Relaxed structures: SnSiO4

In SnSiO4, every Sn atom was replaced by Ge or Pb. Each began in the structure of SnSiO4, and the atoms and the lattice relaxed within its symmetry.

SnSiO4 (P2221), relaxed in PBEsol (our DFT code):
{"group": "P222_1", "cell": {"a": 5.232, "b": 8.204, "c": 4.966}, "sites": [["O", "2a", 0.1668, 0, 0.5], ["O", "2b", 0.385, 0.5, 0.5], ["O", "4e", 0.2727, 0.2849, 0.1139], ["Si", "2d", 0.5, 0.3926, 0.25], ["Sn", "2c", 0, 0.1483, 0.25]]}

SnSiO4 (P2221), relaxed in r2SCAN (our DFT code):
{"group": "P222_1", "cell": {"a": 5.214, "b": 8.232, "c": 4.937}, "sites": [["O", "2a", 0.1639, 0, 0.5], ["O", "2b", 0.3861, 0.5, 0.5], ["O", "4e", 0.2728, 0.2852, 0.1162], ["Si", "2d", 0.5, 0.3929, 0.25], ["Sn", "2c", 0, 0.1488, 0.25]]}

SnSiO4 (P2221), relaxed in AM05 (VASP):
{"group": "P222_1", "cell": {"a": 5.288, "b": 8.227, "c": 5.031}, "sites": [["O", "2a", 0.1602, 0, 0.5], ["O", "2b", 0.3932, 0.5, 0.5], ["O", "4e", 0.2717, 0.2846, 0.1227], ["Si", "2d", 0.5, 0.3926, 0.25], ["Sn", "2c", 0, 0.1478, 0.25]]}

SnSiO4 (P2221), relaxed in vdW-DF3-opt1 (Quantum ESPRESSO):
{"group": "P222_1", "cell": {"a": 5.068, "b": 8.269, "c": 4.797}, "sites": [["O", "2a", 0.1849, 0, 0.5], ["O", "2b", 0.3669, 0.5, 0.5], ["O", "4e", 0.2737, 0.2846, 0.0936], ["Si", "2d", 0.5, 0.3923, 0.25], ["Sn", "2c", 0, 0.1479, 0.25]]}

SnSiO4 (P2221), relaxed in r2SCAN+rVV10 (our DFT code):
{"group": "P222_1", "cell": {"a": 5.091, "b": 8.261, "c": 4.809}, "sites": [["O", "2a", 0.1767, 0, 0.5], ["O", "2b", 0.3728, 0.5, 0.5], ["O", "4e", 0.2736, 0.2853, 0.1014], ["Si", "2d", 0.5, 0.3927, 0.25], ["Sn", "2c", 0, 0.1487, 0.25]]}

GeSiO4 (P2221), relaxed in HSE06 (our DFT code):
{"group": "P222_1", "cell": {"a": 5.033, "b": 7.524, "c": 4.993}, "sites": [["Ge", "2c", 0, 0.1327, 0.25], ["O", "2a", 0.1329, 0, 0.5], ["O", "2b", 0.3955, 0.5, 0.5], ["O", "4e", 0.2584, 0.263, 0.1331], ["Si", "2d", 0.5, 0.382, 0.25]]}

GeSiO4 (P2221), relaxed in PBEsol (our DFT code):
{"group": "P222_1", "cell": {"a": 4.985, "b": 7.506, "c": 4.944}, "sites": [["Ge", "2c", 0, 0.1323, 0.25], ["O", "2a", 0.1477, 0, 0.5], ["O", "2b", 0.3837, 0.5, 0.5], ["O", "4e", 0.2587, 0.2628, 0.1197], ["Si", "2d", 0.5, 0.3815, 0.25]]}

GeSiO4 (P2221), relaxed in r2SCAN (our DFT code):
{"group": "P222_1", "cell": {"a": 4.961, "b": 7.506, "c": 4.92}, "sites": [["Ge", "2c", 0, 0.1325, 0.25], ["O", "2a", 0.1449, 0, 0.5], ["O", "2b", 0.3845, 0.5, 0.5], ["O", "4e", 0.2587, 0.2629, 0.1214], ["Si", "2d", 0.5, 0.3817, 0.25]]}

GeSiO4 (P2221), relaxed in AM05 (VASP):
{"group": "P222_1", "cell": {"a": 5.033, "b": 7.529, "c": 4.995}, "sites": [["Ge", "2c", 0, 0.1319, 0.25], ["O", "2a", 0.139, 0, 0.5], ["O", "2b", 0.3919, 0.5, 0.5], ["O", "4e", 0.258, 0.2622, 0.1283], ["Si", "2d", 0.5, 0.3813, 0.25]]}

GeSiO4 (P2221), relaxed in vdW-DF3-opt1 (Quantum ESPRESSO):
{"group": "P222_1", "cell": {"a": 4.875, "b": 7.483, "c": 4.841}, "sites": [["Ge", "2c", 0, 0.1313, 0.25], ["O", "2a", 0.1588, 0, 0.5], ["O", "2b", 0.3699, 0.5, 0.5], ["O", "4e", 0.2581, 0.2613, 0.1067], ["Si", "2d", 0.5, 0.3807, 0.25]]}

GeSiO4 (P2221), relaxed in r2SCAN+rVV10 (our DFT code):
{"group": "P222_1", "cell": {"a": 4.883, "b": 7.496, "c": 4.842}, "sites": [["Ge", "2c", 0, 0.1325, 0.25], ["O", "2a", 0.1547, 0, 0.5], ["O", "2b", 0.3743, 0.5, 0.5], ["O", "4e", 0.2589, 0.2628, 0.1112], ["Si", "2d", 0.5, 0.3817, 0.25]]}

PbSiO4 (P2221), unstable to distortion according to a learned potential, relaxed in HSE06 (our DFT code):
{"group": "P222_1", "cell": {"a": 5.284, "b": 8.562, "c": 4.905}, "sites": [["O", "2a", 0.1812, 0, 0.5], ["O", "2b", 0.3855, 0.5, 0.5], ["O", "4e", 0.2785, 0.2939, 0.1075], ["Pb", "2c", 0, 0.1539, 0.25], ["Si", "2d", 0.5, 0.3967, 0.25]]}

PbSiO4 (P2221), unstable to distortion according to a learned potential, relaxed in PBEsol (our DFT code):
{"group": "P222_1", "cell": {"a": 5.212, "b": 8.605, "c": 4.823}, "sites": [["O", "2a", 0.1989, 0, 0.5], ["O", "2b", 0.3734, 0.5, 0.5], ["O", "4e", 0.2802, 0.2949, 0.0904], ["Pb", "2c", 0, 0.1536, 0.25], ["Si", "2d", 0.5, 0.3964, 0.25]]}

PbSiO4 (P2221), unstable to distortion according to a learned potential, relaxed in r2SCAN (our DFT code):
{"group": "P222_1", "cell": {"a": 5.149, "b": 8.676, "c": 4.748}, "sites": [["O", "2a", 0.2008, 0, 0.5], ["O", "2b", 0.3711, 0.5, 0.5], ["O", "4e", 0.2803, 0.2952, 0.0885], ["Pb", "2c", 0, 0.1537, 0.25], ["Si", "2d", 0.5, 0.3966, 0.25]]}

PbSiO4 (P2221), unstable to distortion according to a learned potential, relaxed in AM05 (VASP):
{"group": "P222_1", "cell": {"a": 5.281, "b": 8.607, "c": 4.903}, "sites": [["O", "2a", 0.1926, 0, 0.5], ["O", "2b", 0.3819, 0.5, 0.5], ["O", "4e", 0.2788, 0.2947, 0.0997], ["Pb", "2c", 0, 0.1531, 0.25], ["Si", "2d", 0.5, 0.3963, 0.25]]}

PbSiO4 (P2221), unstable to distortion according to a learned potential, relaxed in vdW-DF3-opt1 (Quantum ESPRESSO) (doubtful: it relaxed to a cell whose proportions differ from the given one's by over 8%):
{"group": "P222_1", "cell": {"a": 4.945, "b": 8.804, "c": 4.591}, "sites": [["O", "2a", 0.2213, 0, 0.5], ["O", "2b", 0.3524, 0.5, 0.5], ["O", "4e", 0.2806, 0.2945, 0.0664], ["Pb", "2c", 0, 0.1518, 0.25], ["Si", "2d", 0.5, 0.396, 0.25]]}

PbSiO4 (P2221), unstable to distortion according to a learned potential, relaxed in r2SCAN+rVV10 (our DFT code) (doubtful: it relaxed to a cell whose proportions differ from the given one's by over 8%):
{"group": "P222_1", "cell": {"a": 4.937, "b": 8.812, "c": 4.564}, "sites": [["O", "2a", 0.218, 0, 0.5], ["O", "2b", 0.3546, 0.5, 0.5], ["O", "4e", 0.2808, 0.2951, 0.0696], ["Pb", "2c", 0, 0.1526, 0.25], ["Si", "2d", 0.5, 0.3964, 0.25]]}

GeSiO4 (P2221), held on the lattice of SnSiO4, relaxed in HSE06 (our DFT code):
{"group": "P222_1", "cell": {"a": 5.305, "b": 8.208, "c": 5.049}, "sites": [["Ge", "2c", 0, 0.1355, 0.25], ["O", "2a", 0.0853, 0, 0.5], ["O", "2b", 0.4491, 0.5, 0.5], ["O", "4e", 0.2568, 0.2637, 0.1907], ["Si", "2d", 0.5, 0.38, 0.25]]}

GeSiO4 (P2221), held on the lattice of SnSiO4, relaxed in PBEsol (our DFT code):
{"group": "P222_1", "cell": {"a": 5.233, "b": 8.204, "c": 4.966}, "sites": [["Ge", "2c", 0, 0.1348, 0.25], ["O", "2a", 0.1095, 0, 0.5], ["O", "2b", 0.4284, 0.5, 0.5], ["O", "4e", 0.2569, 0.2634, 0.1674], ["Si", "2d", 0.5, 0.3794, 0.25]]}

GeSiO4 (P2221), held on the lattice of SnSiO4, relaxed in r2SCAN (our DFT code):
{"group": "P222_1", "cell": {"a": 5.214, "b": 8.232, "c": 4.937}, "sites": [["Ge", "2c", 0, 0.1351, 0.25], ["O", "2a", 0.1047, 0, 0.5], ["O", "2b", 0.4304, 0.5, 0.5], ["O", "4e", 0.2569, 0.2635, 0.1711], ["Si", "2d", 0.5, 0.3795, 0.25]]}

GeSiO4 (P2221), held on the lattice of SnSiO4, relaxed in AM05 (VASP):
{"group": "P222_1", "cell": {"a": 5.288, "b": 8.227, "c": 5.031}, "sites": [["Ge", "2c", 0, 0.1347, 0.25], ["O", "2a", 0.097, 0, 0.5], ["O", "2b", 0.4407, 0.5, 0.5], ["O", "4e", 0.2565, 0.263, 0.1809], ["Si", "2d", 0.5, 0.3794, 0.25]]}

GeSiO4 (P2221), held on the lattice of SnSiO4, relaxed in vdW-DF3-opt1 (Quantum ESPRESSO):
{"group": "P222_1", "cell": {"a": 5.071, "b": 8.265, "c": 4.799}, "sites": [["Ge", "2c", 0, 0.1338, 0.25], ["O", "2a", 0.1269, 0, 0.5], ["O", "2b", 0.4058, 0.5, 0.5], ["O", "4e", 0.2562, 0.2619, 0.1452], ["Si", "2d", 0.5, 0.3785, 0.25]]}

GeSiO4 (P2221), held on the lattice of SnSiO4, relaxed in r2SCAN+rVV10 (our DFT code):
{"group": "P222_1", "cell": {"a": 5.09, "b": 8.262, "c": 4.808}, "sites": [["Ge", "2c", 0, 0.1348, 0.25], ["O", "2a", 0.1216, 0, 0.5], ["O", "2b", 0.412, 0.5, 0.5], ["O", "4e", 0.257, 0.2634, 0.1519], ["Si", "2d", 0.5, 0.3794, 0.25]]}
